Relaxed structures: Sb2Se2Te

In a sheet of Sb2Se2Te, one Te atom in 7 was replaced by As, Br or Bi. All runs used one cell of 35 atoms, in which the atoms and the in-plane lattice relaxed.

A sheet of Sb2Se2Te, relaxed in PBE (VASP):
35
Lattice="-10.3802 3.5958 0 2.076 -10.7874 0 0 0 20.1297" pbc="T T F"
Se 0 -9.589 6.482
Se -6.228 -5.993 6.482
Se -2.076 -5.993 6.482
Se -8.304 -2.397 6.482
Se -4.152 -2.397 6.482
Se 0 -2.397 6.482
Se -6.228 1.199 6.482
Sb -2.076 -8.39 7.982
Sb -8.304 -4.794 7.982
Sb -4.152 -4.794 7.982
Sb 0 -4.794 7.982
Sb -6.228 -1.199 7.982
Sb -2.076 -1.199 7.982
Sb -8.304 2.397 7.982
Te -4.152 -7.192 10.065
Te 0 -7.192 10.065
Te -6.228 -3.596 10.065
Te -2.076 -3.596 10.065
Te -8.304 0 10.065
Te -4.152 0 10.065
Te 0 0 10.065
Sb 0 -9.589 12.148
Sb -6.228 -5.993 12.148
Sb -2.076 -5.993 12.148
Sb -8.304 -2.397 12.148
Sb -4.152 -2.397 12.148
Sb 0 -2.397 12.148
Sb -6.228 1.199 12.148
Se -2.076 -8.39 13.648
Se -8.304 -4.794 13.648
Se -4.152 -4.794 13.648
Se 0 -4.794 13.648
Se -6.228 -1.199 13.648
Se -2.076 -1.199 13.648
Se -8.304 2.397 13.648

As substituting for Te in a sheet of Sb2Se2Te, 1 in 7, spin-polarized, relaxed in PBE (VASP):
35
Lattice="-10.3262 3.5771 0 2.0652 -10.7313 0 0 0 20.1297" pbc="T T F"
Se -2.065 -5.962 6.448
Se 0.031 -9.545 6.536
Se -6.217 -5.986 6.536
Se -8.258 -2.413 6.489
Se -4.107 -2.368 6.489
Se -0.01 -2.354 6.536
Se -6.222 1.204 6.489
Sb -2.058 -8.371 7.942
Sb -4.155 -4.763 7.942
Sb 0.018 -4.751 7.942
Sb -6.196 -1.192 7.862
Sb -8.269 -4.858 8.167
Sb -1.985 -1.155 8.167
Sb -8.333 2.436 8.167
Te -4.108 -7.154 10.064
Te -0.011 -7.134 10.064
Te -6.184 -3.557 10.066
Te -2.077 -3.597 10.064
Te -8.25 -0.02 10.066
Te -4.153 0 10.066
As 0 0 10.065
Sb 0.072 -9.59 11.963
Sb -6.276 -5.999 11.963
Sb 0.008 -2.296 11.963
Sb -8.279 -2.403 12.188
Sb -4.106 -2.391 12.188
Sb -6.203 1.217 12.188
Sb -2.065 -5.962 12.268
Se -2.039 -8.359 13.641
Se -8.251 -4.8 13.594
Se -4.154 -4.786 13.641
Se -0.003 -4.741 13.641
Se -2.044 -1.168 13.594
Se -8.292 2.391 13.594
Se -6.196 -1.192 13.682

Br substituting for Te in a sheet of Sb2Se2Te, 1 in 7, spin-polarized, relaxed in PBE (VASP):
35
Lattice="-10.4385 3.616 0 2.0877 -10.848 0 0 0 20.1297" pbc="T T F"
Se -0.074 -9.67 6.431
Se -6.25 -5.949 6.431
Se 0.061 -2.461 6.431
Se -2.088 -6.027 6.524
Se -8.378 -2.51 6.518
Se -4.076 -2.384 6.518
Se -6.335 1.278 6.518
Sb -8.334 -4.835 7.828
Sb -2.084 -1.184 7.828
Sb -8.371 2.403 7.828
Sb -2.15 -8.415 8.008
Sb 0.012 -4.886 8.008
Sb -4.125 -4.779 8.008
Sb -6.263 -1.205 8.22
Te -6.291 -3.629 10.046
Te -8.348 0.03 10.046
Te -4.15 -0.017 10.046
Te -0.002 -7.262 10.084
Te -4.2 -7.215 10.084
Te -2.06 -3.603 10.084
Br 0 0 10.065
Sb -2.088 -6.027 11.909
Sb -4.226 -2.454 12.121
Sb -8.363 -2.346 12.121
Sb -6.201 1.183 12.121
Sb 0.021 -9.635 12.302
Sb -6.267 -6.048 12.302
Sb -0.017 -2.397 12.302
Se -2.015 -8.51 13.612
Se -4.274 -4.848 13.612
Se 0.027 -4.722 13.612
Se -6.263 -1.205 13.605
Se -8.412 -4.771 13.699
Se -2.101 -1.283 13.699
Se -8.277 2.438 13.699

Bi substituting for Te in a sheet of Sb2Se2Te, 1 in 7, spin-polarized, relaxed in PBE (VASP):
35
Lattice="-10.3856 3.5977 0 2.0771 -10.7931 0 0 0 20.1297" pbc="T T F"
Se -4.258 -2.447 6.45
Se -8.299 -2.284 6.45
Se -6.137 1.133 6.45
Se 0.04 -9.561 6.495
Se -6.222 -6.047 6.495
Se -2.077 -5.996 6.484
Se -0.048 -2.381 6.495
Sb -6.231 -1.199 7.909
Sb -2.066 -8.402 7.984
Sb -8.314 -4.809 8.005
Sb -4.166 -4.803 7.984
Sb 0.001 -4.784 7.984
Sb -2.064 -1.198 8.005
Sb -8.316 2.409 8.005
Te -4.169 -7.218 10.039
Te 0.027 -7.197 10.039
Te -2.089 -3.574 10.039
Te -6.22 -3.621 10.09
Te -8.335 0.002 10.09
Te -4.14 0.022 10.09
Bi 0 0 10.065
Sb 0.008 -9.604 12.125
Sb -6.244 -5.998 12.125
Sb -8.309 -2.412 12.146
Sb -4.142 -2.392 12.146
Sb 0.005 -2.386 12.125
Sb -6.243 1.207 12.146
Sb -2.077 -5.996 12.221
Se -8.26 -4.815 13.634
Se -6.231 -1.199 13.646
Se -2.086 -1.148 13.634
Se -8.348 2.365 13.634
Se -2.171 -8.329 13.68
Se -0.01 -4.911 13.68
Se -4.05 -4.748 13.68
